Relaxed structures: CO2

Hydrostatic pressure was applied to CO2. The atoms and the lattice relaxed at each pressure.

CO2 (P42/mnm), relaxed in PBEsol+D3 (GPAW):
{"group": "P4_2/mnm", "cell": {"a": 4.306, "c": 4.529}, "sites": [["C", "2a", 0, 0, 0], ["O", "4f", 0.1919, 0.1919, 0]]}

CO2 (P42/mnm), at 0.5 GPa, relaxed in PBEsol+D3 (GPAW):
{"group": "P4_2/mnm", "cell": {"a": 4.187, "c": 4.531}, "sites": [["C", "2a", 0, 0, 0], ["O", "4f", 0.1973, 0.1973, 0]]}

CO2 (P42/mnm), at 1 GPa, relaxed in PBEsol+D3 (GPAW):
{"group": "P4_2/mnm", "cell": {"a": 4.108, "c": 4.52}, "sites": [["C", "2a", 0, 0, 0], ["O", "4f", 0.201, 0.201, 0]]}

CO2 (P42/mnm), at 1.5 GPa, relaxed in PBEsol+D3 (GPAW):
{"group": "P4_2/mnm", "cell": {"a": 4.051, "c": 4.502}, "sites": [["C", "2a", 0, 0, 0], ["O", "4f", 0.2038, 0.2038, 0]]}

CO2 (P42/mnm), at 2 GPa, relaxed in PBEsol+D3 (GPAW):
{"group": "P4_2/mnm", "cell": {"a": 4.006, "c": 4.483}, "sites": [["C", "2a", 0, 0, 0], ["O", "4f", 0.206, 0.206, 0]]}
